Relaxed structures: Hg4Sn2S5Te

Hydrostatic pressure was applied to Hg4Sn2S5Te. The atoms and the lattice relaxed at each pressure.

Hg4Sn2S5Te (P3m1), unstable to distortion according to a learned potential, relaxed in r2SCAN (VASP):
{"group": "P3m1", "cell": {"a": 4.046, "c": 19.561}, "sites": [["Hg", "1a", 0, 0, 0.0055], ["Hg", "1a", 0, 0, 0.4873], ["Hg", "1c", "2/3", "1/3", 0.3342], ["Hg", "1c", "2/3", "1/3", 0.8514], ["S", "1a", 0, 0, 0.2492], ["S", "1b", "1/3", "2/3", 0.4103], ["S", "1b", "1/3", "2/3", 0.9282], ["S", "1c", "2/3", "1/3", 0.0896], ["S", "1c", "2/3", "1/3", 0.5724], ["Sn", "1b", "1/3", "2/3", 0.1696], ["Sn", "1b", "1/3", "2/3", 0.6522], ["Te", "1a", 0, 0, 0.7501]]}

Hg4Sn2S5Te (P3m1), unstable to distortion according to a learned potential, relaxed in PBE (VASP):
{"group": "P3m1", "cell": {"a": 4.076, "c": 19.757}, "sites": [["Hg", "1a", 0, 0, 0.0056], ["Hg", "1a", 0, 0, 0.4875], ["Hg", "1c", "2/3", "1/3", 0.334], ["Hg", "1c", "2/3", "1/3", 0.8512], ["S", "1a", 0, 0, 0.2493], ["S", "1b", "1/3", "2/3", 0.4104], ["S", "1b", "1/3", "2/3", 0.9279], ["S", "1c", "2/3", "1/3", 0.0892], ["S", "1c", "2/3", "1/3", 0.5726], ["Sn", "1b", "1/3", "2/3", 0.1695], ["Sn", "1b", "1/3", "2/3", 0.6522], ["Te", "1a", 0, 0, 0.7504]]}

Hg4Sn2S5Te (P3m1), unstable to distortion according to a learned potential, relaxed in LDA (CP2K):
{"group": "P3m1", "cell": {"a": 3.977, "c": 19.076}, "sites": [["Hg", "1a", 0, 0, 0.006], ["Hg", "1a", 0, 0, 0.4876], ["Hg", "1c", "2/3", "1/3", 0.3345], ["Hg", "1c", "2/3", "1/3", 0.8522], ["S", "1a", 0, 0, 0.2508], ["S", "1b", "1/3", "2/3", 0.4103], ["S", "1b", "1/3", "2/3", 0.9282], ["S", "1c", "2/3", "1/3", 0.0879], ["S", "1c", "2/3", "1/3", 0.57], ["Sn", "1b", "1/3", "2/3", 0.1699], ["Sn", "1b", "1/3", "2/3", 0.652], ["Te", "1a", 0, 0, 0.7506]]}

Hg4Sn2S5Te (P3m1), at 0.5 GPa, relaxed in r2SCAN (VASP):
{"group": "P3m1", "cell": {"a": 4.037, "c": 19.505}, "sites": [["Hg", "1a", 0, 0, 0.0055], ["Hg", "1a", 0, 0, 0.4873], ["Hg", "1c", "2/3", "1/3", 0.3341], ["Hg", "1c", "2/3", "1/3", 0.8513], ["S", "1a", 0, 0, 0.2492], ["S", "1b", "1/3", "2/3", 0.4103], ["S", "1b", "1/3", "2/3", 0.9283], ["S", "1c", "2/3", "1/3", 0.0896], ["S", "1c", "2/3", "1/3", 0.5723], ["Sn", "1b", "1/3", "2/3", 0.1696], ["Sn", "1b", "1/3", "2/3", 0.6522], ["Te", "1a", 0, 0, 0.7502]]}

Hg4Sn2S5Te (P3m1), at 0.5 GPa, relaxed in PBE (VASP):
{"group": "P3m1", "cell": {"a": 4.065, "c": 19.693}, "sites": [["Hg", "1a", 0, 0, 0.0056], ["Hg", "1a", 0, 0, 0.4875], ["Hg", "1c", "2/3", "1/3", 0.334], ["Hg", "1c", "2/3", "1/3", 0.8512], ["S", "1a", 0, 0, 0.2494], ["S", "1b", "1/3", "2/3", 0.4104], ["S", "1b", "1/3", "2/3", 0.928], ["S", "1c", "2/3", "1/3", 0.0893], ["S", "1c", "2/3", "1/3", 0.5724], ["Sn", "1b", "1/3", "2/3", 0.1695], ["Sn", "1b", "1/3", "2/3", 0.6522], ["Te", "1a", 0, 0, 0.7505]]}

Hg4Sn2S5Te (P3m1), at 0.5 GPa, relaxed in LDA (CP2K):
{"group": "P3m1", "cell": {"a": 3.97, "c": 19.026}, "sites": [["Hg", "1a", 0, 0, 0.0061], ["Hg", "1a", 0, 0, 0.4875], ["Hg", "1c", "2/3", "1/3", 0.3344], ["Hg", "1c", "2/3", "1/3", 0.8522], ["S", "1a", 0, 0, 0.2508], ["S", "1b", "1/3", "2/3", 0.4104], ["S", "1b", "1/3", "2/3", 0.9282], ["S", "1c", "2/3", "1/3", 0.0879], ["S", "1c", "2/3", "1/3", 0.57], ["Sn", "1b", "1/3", "2/3", 0.1699], ["Sn", "1b", "1/3", "2/3", 0.652], ["Te", "1a", 0, 0, 0.7507]]}

Hg4Sn2S5Te (P3m1), at 1 GPa, relaxed in r2SCAN (VASP):
{"group": "P3m1", "cell": {"a": 4.028, "c": 19.451}, "sites": [["Hg", "1a", 0, 0, 0.0056], ["Hg", "1a", 0, 0, 0.4874], ["Hg", "1c", "2/3", "1/3", 0.3341], ["Hg", "1c", "2/3", "1/3", 0.8513], ["S", "1a", 0, 0, 0.2492], ["S", "1b", "1/3", "2/3", 0.4103], ["S", "1b", "1/3", "2/3", 0.9283], ["S", "1c", "2/3", "1/3", 0.0896], ["S", "1c", "2/3", "1/3", 0.5722], ["Sn", "1b", "1/3", "2/3", 0.1696], ["Sn", "1b", "1/3", "2/3", 0.6522], ["Te", "1a", 0, 0, 0.7502]]}

Hg4Sn2S5Te (P3m1), at 1 GPa, relaxed in PBE (VASP):
{"group": "P3m1", "cell": {"a": 4.055, "c": 19.633}, "sites": [["Hg", "1a", 0, 0, 0.0057], ["Hg", "1a", 0, 0, 0.4876], ["Hg", "1c", "2/3", "1/3", 0.3339], ["Hg", "1c", "2/3", "1/3", 0.8512], ["S", "1a", 0, 0, 0.2495], ["S", "1b", "1/3", "2/3", 0.4104], ["S", "1b", "1/3", "2/3", 0.9281], ["S", "1c", "2/3", "1/3", 0.0892], ["S", "1c", "2/3", "1/3", 0.5723], ["Sn", "1b", "1/3", "2/3", 0.1696], ["Sn", "1b", "1/3", "2/3", 0.6521], ["Te", "1a", 0, 0, 0.7505]]}

Hg4Sn2S5Te (P3m1), at 1 GPa, relaxed in LDA (CP2K):
{"group": "P3m1", "cell": {"a": 3.962, "c": 18.976}, "sites": [["Hg", "1a", 0, 0, 0.0061], ["Hg", "1a", 0, 0, 0.4875], ["Hg", "1c", "2/3", "1/3", 0.3344], ["Hg", "1c", "2/3", "1/3", 0.8522], ["S", "1a", 0, 0, 0.2508], ["S", "1b", "1/3", "2/3", 0.4103], ["S", "1b", "1/3", "2/3", 0.9283], ["S", "1c", "2/3", "1/3", 0.088], ["S", "1c", "2/3", "1/3", 0.5699], ["Sn", "1b", "1/3", "2/3", 0.1699], ["Sn", "1b", "1/3", "2/3", 0.6519], ["Te", "1a", 0, 0, 0.7506]]}

Hg4Sn2S5Te (P3m1), at 2 GPa, relaxed in r2SCAN (VASP):
{"group": "P3m1", "cell": {"a": 4.012, "c": 19.347}, "sites": [["Hg", "1a", 0, 0, 0.0057], ["Hg", "1a", 0, 0, 0.4875], ["Hg", "1c", "2/3", "1/3", 0.334], ["Hg", "1c", "2/3", "1/3", 0.8514], ["S", "1a", 0, 0, 0.2491], ["S", "1b", "1/3", "2/3", 0.4103], ["S", "1b", "1/3", "2/3", 0.9284], ["S", "1c", "2/3", "1/3", 0.0896], ["S", "1c", "2/3", "1/3", 0.5721], ["Sn", "1b", "1/3", "2/3", 0.1696], ["Sn", "1b", "1/3", "2/3", 0.6521], ["Te", "1a", 0, 0, 0.7503]]}

Hg4Sn2S5Te (P3m1), at 2 GPa, relaxed in PBE (VASP):
{"group": "P3m1", "cell": {"a": 4.036, "c": 19.519}, "sites": [["Hg", "1a", 0, 0, 0.0058], ["Hg", "1a", 0, 0, 0.4877], ["Hg", "1c", "2/3", "1/3", 0.3339], ["Hg", "1c", "2/3", "1/3", 0.8512], ["S", "1a", 0, 0, 0.2495], ["S", "1b", "1/3", "2/3", 0.4103], ["S", "1b", "1/3", "2/3", 0.9282], ["S", "1c", "2/3", "1/3", 0.0892], ["S", "1c", "2/3", "1/3", 0.572], ["Sn", "1b", "1/3", "2/3", 0.1696], ["Sn", "1b", "1/3", "2/3", 0.652], ["Te", "1a", 0, 0, 0.7506]]}

Hg4Sn2S5Te (P3m1), at 2 GPa, relaxed in LDA (CP2K):
{"group": "P3m1", "cell": {"a": 3.948, "c": 18.883}, "sites": [["Hg", "1a", 0, 0, 0.0061], ["Hg", "1a", 0, 0, 0.4876], ["Hg", "1c", "2/3", "1/3", 0.3344], ["Hg", "1c", "2/3", "1/3", 0.8522], ["S", "1a", 0, 0, 0.2507], ["S", "1b", "1/3", "2/3", 0.4102], ["S", "1b", "1/3", "2/3", 0.9284], ["S", "1c", "2/3", "1/3", 0.0881], ["S", "1c", "2/3", "1/3", 0.5699], ["Sn", "1b", "1/3", "2/3", 0.1699], ["Sn", "1b", "1/3", "2/3", 0.6519], ["Te", "1a", 0, 0, 0.7506]]}
